Na4MnNiCl8 (P2/m)

Na4MnNiCl8 was modelled from Na2MnCl4 (Pbam) by replacing 50% of the Mn by Ni in an ordered pattern.

VASP relaxed the cell in PBE, with PBE PAW potentials (Na_pv, Cl, Mn_pv, Ni), a 500 eV cutoff, Gaussian smearing of 0.02 eV. That geometry also served for the hybrid HSE06 (Quantum ESPRESSO). A copy was also relaxed with the machine-learned potential PET-OMat-S.

Computing times, on virtual CPUs of a shared server
Method | k-points | One run
PBE (VASP) | 3×2×6 | not given
r2SCAN (GPAW) | 3×2×6 | 23 min on 8 CPUs
HSE06 (Quantum ESPRESSO) | 2×1×3 | not given
PET-OMat-S | n/a | under 1 s on 1 CPU
One run is the wall time to compute the 14-atom cell from scratch, at fixed geometry with those k-points, plus any analysis of its bands, orbitals and charges, which differs between methods.

The formation energy's elemental references include antiferromagnetic fcc Mn. In PBE, the conduction edge lies off the points of symmetry and was only roughly located, which at times puts the electron mass 10% or more off. The spins were started parallel, and another order may lie lower.

The crystal is monoclinic (P2/m). Its primitive cell in extended XYZ format, in Å:
14
Lattice="0 0.051 -6.936 0 11.945 -0.0881 3.8034 0 0" pbc="T T T"
Na 1.902 8.079 -0.668
Na 1.902 3.917 -6.356
Na 1.902 2.256 -2.888
Na 1.902 9.74 -4.137
Cl 1.902 6.516 -5.06
Cl 1.902 5.48 -1.964
Cl 0 2.368 -0.835
Cl 0 9.628 -6.189
Cl 0 3.768 -4.31
Cl 0 8.228 -2.714
Cl 1.902 11.428 -1.755
Cl 1.902 0.568 -5.269
Ni 0 5.998 -3.512
Mn 0 0 0

Property | Method and value
Band gap (eV) | PBE gives 0.59, HSE06 gives 3.15
Formation energy (eV/atom) | PBE gives −1.407, PET-OMat-S gives −1.549
Spin moment per atom (μB) | PBE gives 0.50, HSE06 gives 0.50
Volume per atom (Å³) | PBE gives 22.51, PET-OMat-S gives 22.45
Bulk modulus (GPa) | PET-OMat-S gives 27
Harmonic-mean electron mass (m_e) | PBE gives 2.943

In PBE the valence edge is mainly Mn d and Cl p; the conduction edge is mainly Ni d.

At 0 K, PET-OMat-S finds no imaginary vibration in a supercell of 56 atoms.